Relaxed structures: ScIrGa2

Films of ScIrGa2 with (001) faces were cut to different thicknesses. Each has the bulk's composition, and bare surfaces. Indices refer to the conventional cell of the ordered crystal (P21/m). The in-plane lattice was held at the bulk's, and all atoms relaxed.

ScIrGa2 (P21/m), relaxed in PBEsol:
{"group": "P2_1/m", "cell": {"a": 4.181, "b": 6.546, "c": 5.225, "beta": 113.23}, "sites": [["Ga", "4f", 0.3694, 0.5499, 0.7368], ["Ir", "2e", 0.201, 0.25, 0.406], ["Sc", "2e", 0.0838, 0.75, 0.1672]]}

The (001) surface of ScIrGa2 (P21/m), 4.8 Å film, relaxed in r2SCAN:
8
Lattice="4.1935 0 0 0 6.6129 0 0 0 16.1936" pbc="T T F"
Sc 3.872 4.96 6.768
Ga 1.8 0.258 6.875
Ga 1.8 3.049 6.875
Ir 3.878 1.653 7.357
Ir 2.429 4.96 8.836
Ga 0.314 3.564 9.318
Ga 0.314 6.355 9.318
Sc 2.434 1.653 9.425

The (001) surface of ScIrGa2 (P21/m), 4.8 Å film, relaxed in PBEsol:
8
Lattice="4.1815 0 0 0 6.5437 0 0 0 16.1936" pbc="T T F"
Sc 3.879 4.908 6.784
Ga 1.806 0.243 6.879
Ga 1.806 3.029 6.879
Ir 3.881 1.636 7.366
Ir 2.408 4.908 8.827
Ga 0.301 3.514 9.315
Ga 0.301 6.301 9.315
Sc 2.41 1.636 9.41

The (001) surface of ScIrGa2 (P21/m), 4.8 Å film, relaxed in r2SCAN+SOC:
8
Lattice="4.1914 0 0 0 6.6186 0 0 0 16.1936" pbc="T T F"
Sc 3.886 4.964 6.765
Ga 1.813 0.262 6.881
Ga 1.813 3.047 6.881
Ir 3.893 1.655 7.366
Ir 2.411 4.964 8.827
Ga 0.299 3.571 9.312
Ga 0.299 6.357 9.312
Sc 2.418 1.655 9.428

The (001) surface of ScIrGa2 (P21/m), 9.6 Å film, relaxed in r2SCAN:
16
Lattice="4.1935 0 0 0 6.6129 0 0 0 20.9965" pbc="T T F"
Sc 0.017 4.96 6.763
Ga 2.113 0.401 6.976
Ga 2.113 2.905 6.976
Ir 0.017 1.653 7.576
Ir 2.113 4.96 8.433
Ga 0.017 3.602 9.254
Ga 0.017 6.317 9.254
Sc 2.113 1.653 9.799
Sc 2.113 4.96 11.197
Ga 0.017 0.296 11.743
Ga 0.017 3.011 11.743
Ir 2.113 1.653 12.564
Ir 0.017 4.96 13.421
Ga 2.113 3.708 14.02
Ga 2.113 6.211 14.02
Sc 0.017 1.653 14.233

The (001) surface of ScIrGa2 (P21/m), 9.6 Å film, relaxed in PBEsol:
16
Lattice="4.1815 0 0 0 6.5437 0 0 0 20.9965" pbc="T T F"
Sc 0.016 4.908 6.789
Ga 2.107 0.384 6.967
Ga 2.107 2.887 6.967
Ir 0.016 1.636 7.574
Ir 2.107 4.908 8.467
Ga 0.017 3.56 9.264
Ga 0.017 6.255 9.264
Sc 2.107 1.636 9.785
Sc 2.107 4.908 11.212
Ga 0.017 0.288 11.732
Ga 0.017 2.983 11.732
Ir 2.107 1.636 12.529
Ir 0.017 4.908 13.423
Ga 2.108 3.656 14.029
Ga 2.108 6.159 14.029
Sc 0.017 1.636 14.207

The (001) surface of ScIrGa2 (P21/m), 9.6 Å film, relaxed in r2SCAN+SOC:
16
Lattice="4.1914 0 0 0 6.6186 0 0 0 20.9965" pbc="T T F"
Sc 0.017 4.964 6.762
Ga 2.112 0.4 6.974
Ga 2.112 2.909 6.974
Ir 0.017 1.655 7.574
Ir 2.112 4.964 8.435
Ga 0.017 3.604 9.252
Ga 0.017 6.324 9.252
Sc 2.112 1.655 9.796
Sc 2.112 4.964 11.201
Ga 0.017 0.294 11.744
Ga 0.017 3.015 11.744
Ir 2.112 1.655 12.561
Ir 0.017 4.964 13.422
Ga 2.112 3.709 14.022
Ga 2.112 6.219 14.022
Sc 0.017 1.655 14.234

The (001) surface of ScIrGa2 (P21/m), 14.4 Å film, relaxed in r2SCAN:
24
Lattice="4.1935 0 0 0 6.6129 0 0 0 25.7995" pbc="T T F"
Sc 0.023 4.96 6.756
Ga 2.119 0.395 6.955
Ga 2.119 2.912 6.955
Ir 0.022 1.653 7.574
Ir 2.12 4.96 8.431
Ga 0.023 3.61 9.256
Ga 0.023 6.309 9.256
Sc 2.12 1.653 9.743
Sc 2.121 4.96 11.255
Ga 0.024 0.332 11.78
Ga 0.024 2.975 11.78
Ir 2.12 1.653 12.462
Ir 0.026 4.96 13.338
Ga 2.123 3.638 14.02
Ga 2.123 6.281 14.02
Sc 0.026 1.653 14.544
Sc 0.027 4.96 16.057
Ga 2.124 0.304 16.543
Ga 2.124 3.003 16.543
Ir 0.027 1.653 17.368
Ir 2.124 4.96 18.226
Ga 0.028 3.701 18.845
Ga 0.028 6.218 18.845
Sc 2.124 1.653 19.044

The (001) surface of ScIrGa2 (P21/m), 14.4 Å film, relaxed in PBEsol:
24
Lattice="4.1815 0 0 0 6.5437 0 0 0 25.7995" pbc="T T F"
Sc 0.021 4.908 6.792
Ga 2.11 0.376 6.954
Ga 2.11 2.896 6.954
Ir 0.02 1.636 7.585
Ir 2.112 4.908 8.477
Ga 0.022 3.568 9.277
Ga 0.022 6.248 9.277
Sc 2.113 1.636 9.736
Sc 2.114 4.908 11.27
Ga 0.022 0.324 11.773
Ga 0.022 2.947 11.773
Ir 2.113 1.636 12.455
Ir 0.028 4.908 13.345
Ga 2.118 3.596 14.027
Ga 2.118 6.219 14.027
Sc 0.027 1.636 14.53
Sc 0.028 4.908 16.063
Ga 2.119 0.296 16.522
Ga 2.119 2.976 16.522
Ir 0.028 1.636 17.322
Ir 2.121 4.908 18.214
Ga 0.03 3.648 18.846
Ga 0.03 6.168 18.846
Sc 2.12 1.636 19.007

The (001) surface of ScIrGa2 (P21/m), 14.4 Å film, relaxed in r2SCAN+SOC:
24
Lattice="4.1914 0 0 0 6.6186 0 0 0 25.7995" pbc="T T F"
Sc 0.023 4.964 6.757
Ga 2.118 0.395 6.958
Ga 2.118 2.915 6.958
Ir 0.023 1.655 7.57
Ir 2.119 4.964 8.435
Ga 0.024 3.612 9.254
Ga 0.024 6.316 9.254
Sc 2.12 1.655 9.743
Sc 2.12 4.964 11.256
Ga 0.024 0.331 11.778
Ga 0.024 2.978 11.778
Ir 2.12 1.655 12.464
Ir 0.026 4.964 13.335
Ga 2.122 3.64 14.021
Ga 2.122 6.287 14.021
Sc 0.026 1.655 14.543
Sc 0.026 4.964 16.056
Ga 2.122 0.303 16.545
Ga 2.122 3.007 16.545
Ir 0.026 1.655 17.364
Ir 2.123 4.964 18.23
Ga 0.027 3.704 18.841
Ga 0.027 6.224 18.841
Sc 2.123 1.655 19.043
